Relaxed structures: Zn2CdHgS3Se

Biaxial strain was applied to Zn2CdHgS3Se in the (001) plane. Positive strain is tensile. Indices refer to the conventional cell of the ordered crystal (Pm). The atoms and the rest of the lattice relaxed, so that the only stress is the imposed one.

Zn2CdHgS3Se (Pm), -2.4% biaxial strain in the (001) plane, relaxed in HSE06:
{"group": "Pm", "cell": {"a": 6.488, "b": 3.916, "c": 7.205, "beta": 90.33}, "sites": [["Cd", "1a", 0.4972, 0, 0.3281], ["Hg", "1a", 0.9951, 0, 0.66], ["S", "1a", 0.1064, 0, 0.3242], ["S", "1a", 0.6041, 0, 0.6706], ["S", "1b", 0.6364, 0.5, 0.1456], ["Se", "1b", 0.1419, 0.5, 0.8622], ["Zn", "1b", 0.5171, 0.5, 0.8358], ["Zn", "1b", 0.9938, 0.5, 0.1734]]}

Zn2CdHgS3Se (Pm), -2.4% biaxial strain in the (001) plane, relaxed in PBEsol:
{"group": "Pm", "cell": {"a": 6.427, "b": 3.863, "c": 7.138, "beta": 90.38}, "sites": [["Cd", "1a", 0.4968, 0, 0.3276], ["Hg", "1a", 0.9938, 0, 0.6595], ["S", "1a", 0.1062, 0, 0.3239], ["S", "1a", 0.6022, 0, 0.6703], ["S", "1b", 0.6377, 0.5, 0.1439], ["Se", "1b", 0.1436, 0.5, 0.865], ["Zn", "1b", 0.5178, 0.5, 0.8356], ["Zn", "1b", 0.9938, 0.5, 0.1742]]}

Zn2CdHgS3Se (Pm), -2.4% biaxial strain in the (001) plane, relaxed in r2SCAN:
{"group": "Pm", "cell": {"a": 6.477, "b": 3.889, "c": 7.195, "beta": 90.4}, "sites": [["Cd", "1a", 0.4973, 0, 0.3282], ["Hg", "1a", 0.9945, 0, 0.6592], ["S", "1a", 0.1058, 0, 0.323], ["S", "1a", 0.602, 0, 0.6714], ["S", "1b", 0.6383, 0.5, 0.1436], ["Se", "1b", 0.1437, 0.5, 0.8651], ["Zn", "1b", 0.517, 0.5, 0.8363], ["Zn", "1b", 0.9936, 0.5, 0.1732]]}

Zn2CdHgS3Se (Pm), -1.2% biaxial strain in the (001) plane, relaxed in HSE06:
{"group": "Pm", "cell": {"a": 6.568, "b": 3.964, "c": 7.122, "beta": 90.3}, "sites": [["Cd", "1a", 0.495, 0, 0.3275], ["Hg", "1a", 0.9927, 0, 0.661], ["S", "1a", 0.1072, 0, 0.3212], ["S", "1a", 0.6056, 0, 0.6733], ["S", "1b", 0.6379, 0.5, 0.149], ["Se", "1b", 0.1434, 0.5, 0.8586], ["Zn", "1b", 0.5167, 0.5, 0.8365], ["Zn", "1b", 0.9935, 0.5, 0.1728]]}

Zn2CdHgS3Se (Pm), -1.2% biaxial strain in the (001) plane, relaxed in PBEsol:
{"group": "Pm", "cell": {"a": 6.506, "b": 3.911, "c": 7.051, "beta": 90.35}, "sites": [["Cd", "1a", 0.4944, 0, 0.3272], ["Hg", "1a", 0.9912, 0, 0.6602], ["S", "1a", 0.1071, 0, 0.3205], ["S", "1a", 0.6037, 0, 0.6734], ["S", "1b", 0.6394, 0.5, 0.1479], ["Se", "1b", 0.1452, 0.5, 0.8609], ["Zn", "1b", 0.5175, 0.5, 0.8368], ["Zn", "1b", 0.9936, 0.5, 0.1732]]}

Zn2CdHgS3Se (Pm), -1.2% biaxial strain in the (001) plane, relaxed in r2SCAN:
{"group": "Pm", "cell": {"a": 6.557, "b": 3.937, "c": 7.109, "beta": 90.38}, "sites": [["Cd", "1a", 0.4948, 0, 0.3273], ["Hg", "1a", 0.9915, 0, 0.6604], ["S", "1a", 0.1067, 0, 0.3201], ["S", "1a", 0.6033, 0, 0.6741], ["S", "1b", 0.64, 0.5, 0.1471], ["Se", "1b", 0.1454, 0.5, 0.8614], ["Zn", "1b", 0.5167, 0.5, 0.8371], ["Zn", "1b", 0.9935, 0.5, 0.1725]]}

Zn2CdHgS3Se (Pm), +1.2% biaxial strain in the (001) plane, relaxed in HSE06:
{"group": "Pm", "cell": {"a": 6.727, "b": 4.06, "c": 6.963, "beta": 90.26}, "sites": [["Cd", "1a", 0.4914, 0, 0.3266], ["Hg", "1a", 0.9885, 0, 0.6626], ["S", "1a", 0.1089, 0, 0.3152], ["S", "1a", 0.6082, 0, 0.6789], ["S", "1b", 0.6404, 0.5, 0.1559], ["Se", "1b", 0.1457, 0.5, 0.8511], ["Zn", "1b", 0.5159, 0.5, 0.8383], ["Zn", "1b", 0.993, 0.5, 0.1714]]}

Zn2CdHgS3Se (Pm), +1.2% biaxial strain in the (001) plane, relaxed in PBEsol:
{"group": "Pm", "cell": {"a": 6.664, "b": 4.006, "c": 6.885, "beta": 90.3}, "sites": [["Cd", "1a", 0.4904, 0, 0.3262], ["Hg", "1a", 0.9865, 0, 0.6619], ["S", "1a", 0.1088, 0, 0.314], ["S", "1a", 0.6065, 0, 0.6793], ["S", "1b", 0.6422, 0.5, 0.1553], ["Se", "1b", 0.1478, 0.5, 0.8529], ["Zn", "1b", 0.5166, 0.5, 0.8388], ["Zn", "1b", 0.9931, 0.5, 0.1716]]}

Zn2CdHgS3Se (Pm), +1.2% biaxial strain in the (001) plane, relaxed in r2SCAN:
{"group": "Pm", "cell": {"a": 6.716, "b": 4.033, "c": 6.943, "beta": 90.33}, "sites": [["Cd", "1a", 0.4906, 0, 0.3257], ["Hg", "1a", 0.9862, 0, 0.6627], ["S", "1a", 0.1084, 0, 0.3141], ["S", "1a", 0.6057, 0, 0.6796], ["S", "1b", 0.6431, 0.5, 0.1543], ["Se", "1b", 0.1483, 0.5, 0.8535], ["Zn", "1b", 0.5162, 0.5, 0.839], ["Zn", "1b", 0.9936, 0.5, 0.171]]}

Zn2CdHgS3Se (Pm), +2.4% biaxial strain in the (001) plane, relaxed in HSE06:
{"group": "Pm", "cell": {"a": 6.807, "b": 4.108, "c": 6.888, "beta": 90.25}, "sites": [["Cd", "1a", 0.4899, 0, 0.3261], ["Hg", "1a", 0.9867, 0, 0.6635], ["S", "1a", 0.1097, 0, 0.3123], ["S", "1a", 0.6094, 0, 0.6816], ["S", "1b", 0.6414, 0.5, 0.1591], ["Se", "1b", 0.1465, 0.5, 0.8475], ["Zn", "1b", 0.5155, 0.5, 0.839], ["Zn", "1b", 0.9929, 0.5, 0.1707]]}

Zn2CdHgS3Se (Pm), +2.4% biaxial strain in the (001) plane, relaxed in PBEsol:
{"group": "Pm", "cell": {"a": 6.743, "b": 4.053, "c": 6.806, "beta": 90.27}, "sites": [["Cd", "1a", 0.4888, 0, 0.3256], ["Hg", "1a", 0.9844, 0, 0.6629], ["S", "1a", 0.1096, 0, 0.3109], ["S", "1a", 0.6077, 0, 0.6822], ["S", "1b", 0.6433, 0.5, 0.159], ["Se", "1b", 0.1489, 0.5, 0.8489], ["Zn", "1b", 0.5162, 0.5, 0.8396], ["Zn", "1b", 0.993, 0.5, 0.1709]]}

Zn2CdHgS3Se (Pm), +2.4% biaxial strain in the (001) plane, relaxed in r2SCAN:
{"group": "Pm", "cell": {"a": 6.796, "b": 4.08, "c": 6.863, "beta": 90.31}, "sites": [["Cd", "1a", 0.4889, 0, 0.325], ["Hg", "1a", 0.9839, 0, 0.6639], ["S", "1a", 0.1091, 0, 0.3112], ["S", "1a", 0.6068, 0, 0.6824], ["S", "1b", 0.6443, 0.5, 0.1579], ["Se", "1b", 0.1494, 0.5, 0.8494], ["Zn", "1b", 0.5159, 0.5, 0.8399], ["Zn", "1b", 0.9937, 0.5, 0.1703]]}

Zn2CdHgS3Se (Pm), +2.4% biaxial strain in the (001) plane, other dimensions held, relaxed in HSE06:
{"group": "Pm", "cell": {"a": 6.807, "b": 4.108, "c": 7.042, "beta": 90.29}, "sites": [["Cd", "1a", 0.4921, 0, 0.3271], ["Hg", "1a", 0.9896, 0, 0.6624], ["S", "1a", 0.1089, 0, 0.3151], ["S", "1a", 0.6089, 0, 0.6793], ["S", "1b", 0.6397, 0.5, 0.1559], ["Se", "1b", 0.1445, 0.5, 0.8506], ["Zn", "1b", 0.5154, 0.5, 0.8387], ["Zn", "1b", 0.9928, 0.5, 0.1707]]}

Zn2CdHgS3Se (Pm), +2.4% biaxial strain in the (001) plane, other dimensions held, relaxed in PBEsol:
{"group": "Pm", "cell": {"a": 6.743, "b": 4.053, "c": 6.967, "beta": 90.33}, "sites": [["Cd", "1a", 0.4912, 0, 0.3267], ["Hg", "1a", 0.9878, 0, 0.6617], ["S", "1a", 0.1087, 0, 0.3141], ["S", "1a", 0.6073, 0, 0.6796], ["S", "1b", 0.6414, 0.5, 0.1553], ["Se", "1b", 0.1467, 0.5, 0.8525], ["Zn", "1b", 0.5159, 0.5, 0.8391], ["Zn", "1b", 0.9929, 0.5, 0.171]]}

Zn2CdHgS3Se (Pm), +2.4% biaxial strain in the (001) plane, other dimensions held, relaxed in r2SCAN:
{"group": "Pm", "cell": {"a": 6.796, "b": 4.08, "c": 7.026, "beta": 90.36}, "sites": [["Cd", "1a", 0.4914, 0, 0.3263], ["Hg", "1a", 0.9876, 0, 0.6624], ["S", "1a", 0.1083, 0, 0.314], ["S", "1a", 0.6064, 0, 0.6801], ["S", "1b", 0.6423, 0.5, 0.1543], ["Se", "1b", 0.1472, 0.5, 0.8532], ["Zn", "1b", 0.5156, 0.5, 0.8393], ["Zn", "1b", 0.9932, 0.5, 0.1704]]}
